Relaxed structures: TlTi5Se8

One point defect at a time was put into TlTi5Se8: Ti vacancy (site 2 of 3); Ti vacancy (site 3 of 3); Tl interstitial. The perfect cell has 28 atoms. Its lattice was held, and the atoms relaxed.

TlTi5Se8 (C2/m), relaxed in PBE:
{"group": "C2/m", "cell": {"a": 18.908, "b": 3.575, "c": 9.237, "beta": 104.55}, "sites": [["Se", "4i", 0.0732, 0, 0.6781], ["Se", "4i", 0.086, 0.5, 0.3201], ["Se", "4i", 0.1609, 0.5, 0.9984], ["Se", "4i", 0.2424, 0.5, 0.662], ["Ti", "2d", 0, 0.5, 0.5], ["Ti", "4i", 0.1525, 0, 0.4993], ["Ti", "4i", 0.209, 0, 0.8486], ["Tl", "2a", 0, 0, 0]]}

A neutral Ti vacancy (site 2 of 3) in TlTi5Se8 (C2/m), 28-atom cell, relaxed in PBE:
27
Lattice="0 7.1494 0 2.2671 0 -8.9541 -9.4538 -1.7874 0.0556" pbc="T T T"
Se -0.776 1.798 -8.881
Tl -6.984 1.783 -8.204
Ti -1.999 -0.049 -7.573
Ti -2.035 3.627 -7.57
Se 0.126 0.006 -6.034
Se -3.142 1.784 -5.977
Se 0.086 3.566 -6.002
Se -3.105 5.368 -5.971
Se -6.277 -0.082 -5.905
Se -6.291 3.653 -5.913
Ti -5.454 1.789 -4.579
Ti -1.869 -0.017 -4.474
Ti 1.121 1.758 -4.452
Ti -1.907 3.593 -4.472
Ti 1.118 5.388 -4.452
Se -4.107 0.018 -2.973
Se -4.122 3.558 -2.976
Se -7.325 1.787 -2.877
Se -0.972 1.796 -2.93
Se -7.318 5.359 -2.878
Se -0.969 5.353 -2.911
Ti -5.079 1.78 -1.383
Ti -5.149 5.366 -1.437
Tl -9.251 5.373 -0.319
Se -6.354 0.005 -0.016
Se -6.367 3.567 -0.026
Se -3.049 5.353 0.004

A neutral Ti vacancy (site 3 of 3) in TlTi5Se8 (C2/m), 28-atom cell, relaxed in PBE:
27
Lattice="0 7.1494 0 2.2671 0 -8.9541 -9.4538 -1.7874 0.0556" pbc="T T T"
Se -0.829 1.797 -8.925
Tl -6.575 1.744 -8.76
Se -0.781 5.368 -8.839
Ti -2.039 -0.05 -7.612
Ti -2.016 3.634 -7.601
Se -6.299 -0.005 -6.001
Se 0.101 0.024 -6.035
Se -3.087 1.795 -5.977
Se -6.298 3.59 -6.005
Se 0.112 3.567 -6.006
Se -3.121 5.366 -5.945
Ti 1.09 1.76 -4.453
Ti 1.099 5.406 -4.476
Ti -1.873 0.021 -4.444
Ti -5.329 1.79 -4.443
Ti -1.877 3.563 -4.437
Ti -5.399 5.373 -4.423
Se -4.119 0.006 -3.005
Se -4.121 3.58 -3.009
Se -7.327 1.8 -2.876
Se -0.947 1.789 -2.858
Se -7.309 5.364 -2.861
Se -0.938 5.37 -2.878
Ti -5.218 1.797 -1.289
Se -6.328 -0.054 -0.055
Tl -0.247 7.047 -0.063
Se -6.324 3.627 -0.033

A neutral Tl interstitial in TlTi5Se8 (C2/m), 28-atom cell, relaxed in PBE:
29
Lattice="0 7.1494 0 2.2671 0 -8.9541 -9.4538 -1.7874 0.0556" pbc="T T T"
Se -4.038 3.51 -8.912
Tl -7.116 1.787 -8.847
Se -0.739 1.852 -8.839
Se -0.776 5.299 -8.83
Tl -6.001 5.387 -7.935
Ti -1.93 0.005 -7.5
Ti -1.99 3.567 -7.466
Se 0.253 0.003 -6.044
Se 0.237 3.572 -6.028
Se -3.084 1.757 -5.914
Se -3.094 5.387 -5.916
Se -6.182 0.101 -5.82
Se -6.182 3.481 -5.838
Ti -1.81 3.56 -4.575
Ti -1.728 0.008 -4.5
Ti -8.249 -0.018 -4.367
Ti -8.249 3.592 -4.373
Ti -5.317 5.354 -4.297
Ti -5.234 1.802 -4.221
Se -0.862 1.881 -2.959
Se -0.862 5.262 -2.977
Se -3.95 -0.025 -2.88
Se -3.961 3.605 -2.883
Se -7.281 1.79 -2.768
Se -7.297 5.359 -2.753
Ti -5.054 1.795 -1.33
Ti -5.114 5.357 -1.297
Tl -1.042 -0.025 -0.861
Se -6.268 0.063 0.033
